Relaxed structures: HfO2

The amount of Fe in HfO2 was varied, by putting it in place of one Hf atom in cells of 48, 24 and 12 atoms. In each cell the atoms and the lattice relaxed.

HfO2 (P42/nmc), relaxed in LDA+U (GPAW):
{"group": "P4_2/nmc", "origin": 2, "cell": {"a": 3.535, "c": 5.087}, "sites": [["Hf", "2a", 0.25, 0.75, 0.25], ["O", "4d", 0.25, 0.25, 0.4561]]}

Fe substituting for Hf in HfO2 (P42/nmc), 6.25% Fe, spin-polarized, relaxed in HSE06 (our DFT code):
{"group": "I-42m", "cell": {"a": 10.12, "c": 10.472}, "sites": [["Fe", "2a", 0, 0, 0], ["Hf", "2b", 0, 0, 0.5], ["Hf", "4c", 0, 0.5, 0], ["Hf", "8i", 0.2408, 0.2408, 0.003], ["Hf", "16j", 0.0094, 0.2519, 0.2612], ["O", "8i", 0.1107, 0.1107, 0.9191], ["O", "8i", 0.1116, 0.1116, 0.6637], ["O", "8i", 0.1302, 0.1302, 0.4121], ["O", "8i", 0.1474, 0.1474, 0.1645], ["O", "16j", 0.1111, 0.3658, 0.5987], ["O", "16j", 0.1192, 0.3599, 0.8516]]}

Fe substituting for Hf in HfO2 (P42/nmc), 6.25% Fe, spin-polarized, relaxed in PBEsol (our DFT code):
{"group": "I-42m", "cell": {"a": 10.091, "c": 10.399}, "sites": [["Fe", "2a", 0, 0, 0], ["Hf", "2b", 0, 0, 0.5], ["Hf", "4c", 0, 0.5, 0], ["Hf", "8i", 0.2422, 0.2422, 0.0034], ["Hf", "16j", 0.0087, 0.2522, 0.2588], ["O", "8i", 0.1112, 0.1112, 0.9176], ["O", "8i", 0.1152, 0.1152, 0.6623], ["O", "8i", 0.1288, 0.1288, 0.4105], ["O", "8i", 0.1463, 0.1463, 0.1627], ["O", "16j", 0.1122, 0.3686, 0.601], ["O", "16j", 0.122, 0.3599, 0.8531]]}

Fe substituting for Hf in HfO2 (P42/nmc), 6.25% Fe, spin-polarized, relaxed in r2SCAN (our DFT code):
{"group": "I-42m", "cell": {"a": 10.118, "c": 10.48}, "sites": [["Fe", "2a", 0, 0, 0], ["Hf", "2b", 0, 0, 0.5], ["Hf", "4c", 0, 0.5, 0], ["Hf", "8i", 0.2411, 0.2411, 0.0029], ["Hf", "16j", 0.009, 0.2518, 0.2604], ["O", "8i", 0.1111, 0.1111, 0.9184], ["O", "8i", 0.1121, 0.1121, 0.6641], ["O", "8i", 0.13, 0.13, 0.4125], ["O", "8i", 0.1468, 0.1468, 0.1642], ["O", "16j", 0.1115, 0.3661, 0.5983], ["O", "16j", 0.1197, 0.3601, 0.851]]}

Fe substituting for Hf in HfO2 (P42/nmc), 6.25% Fe, spin-polarized, relaxed in r2SCAN+rVV10 (our DFT code):
{"group": "I-42m", "cell": {"a": 10.094, "c": 10.414}, "sites": [["Fe", "2a", 0, 0, 0], ["Hf", "2b", 0, 0, 0.5], ["Hf", "4c", 0, 0.5, 0], ["Hf", "8i", 0.2421, 0.2421, 0.0031], ["Hf", "16j", 0.0085, 0.2519, 0.2588], ["O", "8i", 0.1113, 0.1113, 0.917], ["O", "8i", 0.1148, 0.1148, 0.6626], ["O", "8i", 0.129, 0.129, 0.4109], ["O", "8i", 0.1458, 0.1458, 0.1627], ["O", "16j", 0.1123, 0.3681, 0.6002], ["O", "16j", 0.1215, 0.3603, 0.8523]]}

Fe substituting for Hf in HfO2 (P42/nmc), 12.5% Fe, spin-polarized, relaxed in HSE06 (our DFT code):
{"group": "I-4m2", "cell": {"a": 7.147, "c": 10.285}, "sites": [["Fe", "2b", 0, 0, 0.5], ["Hf", "2a", 0, 0, 0], ["Hf", "4f", 0, 0.5, 0.0037], ["Hf", "8h", 0.2461, 0.2539, 0.25], ["O", "8i", 0, 0.2242, 0.5895], ["O", "8i", 0, 0.2353, 0.1025], ["O", "8i", 0, 0.277, 0.8483], ["O", "8i", 0, 0.2829, 0.3461]]}

Fe substituting for Hf in HfO2 (P42/nmc), 12.5% Fe, spin-polarized, relaxed in PBEsol (our DFT code):
{"group": "I-4m2", "cell": {"a": 7.13, "c": 10.231}, "sites": [["Fe", "2b", 0, 0, 0.5], ["Hf", "2a", 0, 0, 0], ["Hf", "4f", 0, 0.5, 0.0031], ["Hf", "8h", 0.2463, 0.2537, 0.25], ["O", "8i", 0, 0.2238, 0.5906], ["O", "8i", 0, 0.2346, 0.1038], ["O", "8i", 0, 0.2784, 0.8491], ["O", "8i", 0, 0.2833, 0.3472]]}

Fe substituting for Hf in HfO2 (P42/nmc), 12.5% Fe, spin-polarized, relaxed in r2SCAN (our DFT code):
{"group": "I-4m2", "cell": {"a": 7.145, "c": 10.305}, "sites": [["Fe", "2b", 0, 0, 0.5], ["Hf", "2a", 0, 0, 0], ["Hf", "4f", 0, 0.5, 0.0036], ["Hf", "8h", 0.2465, 0.2535, 0.25], ["O", "8i", 0, 0.2254, 0.5893], ["O", "8i", 0, 0.2359, 0.1016], ["O", "8i", 0, 0.2765, 0.8477], ["O", "8i", 0, 0.2819, 0.3456]]}

Fe substituting for Hf in HfO2 (P42/nmc), 12.5% Fe, spin-polarized, relaxed in r2SCAN+rVV10 (our DFT code):
{"group": "I-4m2", "cell": {"a": 7.131, "c": 10.249}, "sites": [["Fe", "2b", 0, 0, 0.5], ["Hf", "2a", 0, 0, 0], ["Hf", "4f", 0, 0.5, 0.0032], ["Hf", "8h", 0.2465, 0.2535, 0.25], ["O", "8i", 0, 0.2246, 0.5908], ["O", "8i", 0, 0.235, 0.103], ["O", "8i", 0, 0.2775, 0.8487], ["O", "8i", 0, 0.2824, 0.3469]]}

Fe substituting for Hf in HfO2 (P42/nmc), 25% Fe, spin-polarized, relaxed in HSE06 (our DFT code):
{"group": "I-42m", "cell": {"a": 5.028, "c": 10.411}, "sites": [["Fe", "2a", 0, 0, 0], ["Hf", "2b", 0, 0, 0.5], ["Hf", "4d", 0, 0.5, 0.25], ["O", "8i", 0.1976, 0.1976, 0.6642], ["O", "8i", 0.2226, 0.2226, 0.9182]]}

Fe substituting for Hf in HfO2 (P42/nmc), 25% Fe, spin-polarized, relaxed in PBEsol (our DFT code):
{"group": "I-42m", "cell": {"a": 5.018, "c": 10.346}, "sites": [["Fe", "2a", 0, 0, 0], ["Hf", "2b", 0, 0, 0.5], ["Hf", "4d", 0, 0.5, 0.25], ["O", "8i", 0.1975, 0.1975, 0.6635], ["O", "8i", 0.2228, 0.2228, 0.9173]]}

Fe substituting for Hf in HfO2 (P42/nmc), 25% Fe, spin-polarized, relaxed in r2SCAN (our DFT code):
{"group": "I-42m", "cell": {"a": 5.029, "c": 10.408}, "sites": [["Fe", "2a", 0, 0, 0], ["Hf", "2b", 0, 0, 0.5], ["Hf", "4d", 0, 0.5, 0.25], ["O", "8i", 0.1981, 0.1981, 0.6641], ["O", "8i", 0.2232, 0.2232, 0.9178]]}

Fe substituting for Hf in HfO2 (P42/nmc), 25% Fe, spin-polarized, relaxed in LDA+U (GPAW):
{"group": "I-42m", "cell": {"a": 4.989, "c": 10.18}, "sites": [["Fe", "2a", 0, 0, 0], ["Hf", "2b", 0, 0, 0.5], ["Hf", "4d", 0, 0.5, 0.25], ["O", "8i", 0.2025, 0.2025, 0.6604], ["O", "8i", 0.2257, 0.2257, 0.9118]]}

Fe substituting for Hf in HfO2 (P42/nmc), 25% Fe, spin-polarized, relaxed in r2SCAN+rVV10 (our DFT code):
{"group": "I-42m", "cell": {"a": 5.02, "c": 10.358}, "sites": [["Fe", "2a", 0, 0, 0], ["Hf", "2b", 0, 0, 0.5], ["Hf", "4d", 0, 0.5, 0.25], ["O", "8i", 0.1984, 0.1984, 0.6634], ["O", "8i", 0.2231, 0.2231, 0.917]]}
